Relaxed structures: Fe2Co

The outermost plane of Fe on both faces of a (010) film of Fe2Co was replaced by Al, Mn or Ru. The film has 12 atoms in its cell. They relaxed, at the in-plane lattice that an earlier step gave it.

A (010) film of Fe2Co, about 8 Å thick ({110} on the underlying cubic axes), spin-polarized, relaxed in PBEsol:
12
Lattice="2.7884 0 0 -1.3942 5.944 0 0 0 18.9548" pbc="T T F"
Fe 1.394 1.961 6.487
Fe 0 3.983 6.487
Co 0 0 6.6
Co 1.394 0 8.478
Fe 0 1.975 8.474
Fe 1.394 3.969 8.474
Co 0 0 10.477
Fe 1.394 1.975 10.481
Fe 0 3.969 10.481
Co 1.394 0 12.355
Fe 0 1.961 12.468
Fe 1.394 3.983 12.468

A (010) film of Fe2Co, about 8 Å thick ({110} on the underlying cubic axes), with Al for the outermost Fe, spin-polarized, relaxed in PBEsol:
12
Lattice="2.7884 0 0 -1.3942 5.944 0 0 0 18.9811" pbc="T T F"
Al 1.394 1.837 6.32
Al 0 4.107 6.32
Co 0 0 6.658
Co 1.394 0 8.528
Fe 0 1.986 8.498
Fe 1.394 3.958 8.498
Co 0 0 10.453
Fe 1.394 1.986 10.483
Fe 0 3.958 10.483
Co 1.394 0 12.323
Al 0 1.837 12.661
Al 1.394 4.107 12.661

A (010) film of Fe2Co, about 8 Å thick ({110} on the underlying cubic axes), with Mn for the outermost Fe, spin-polarized, relaxed in PBEsol:
12
Lattice="2.7884 0 0 -1.3942 5.944 0 0 0 18.9811" pbc="T T F"
Mn 1.394 1.92 6.464
Mn 0 4.024 6.464
Co 0 0 6.641
Co 1.394 0 8.513
Fe 0 1.98 8.508
Fe 1.394 3.964 8.508
Co 0 0 10.468
Fe 1.394 1.98 10.473
Fe 0 3.964 10.473
Co 1.394 0 12.34
Mn 0 1.92 12.518
Mn 1.394 4.024 12.518

A (010) film of Fe2Co, about 8 Å thick ({110} on the underlying cubic axes), with Ru for the outermost Fe, spin-polarized, relaxed in PBEsol:
12
Lattice="2.7884 0 0 -1.3942 5.944 0 0 0 18.9811" pbc="T T F"
Co 0 0 5.909
Ru 1.394 1.893 6.549
Ru 0 4.051 6.549
Co 1.394 0 8.404
Fe 0 1.95 8.533
Fe 1.394 3.994 8.533
Fe 1.394 1.95 10.448
Fe 0 3.994 10.448
Co 0 0 10.577
Ru 0 1.893 12.432
Ru 1.394 4.051 12.432
Co 1.394 0 13.072
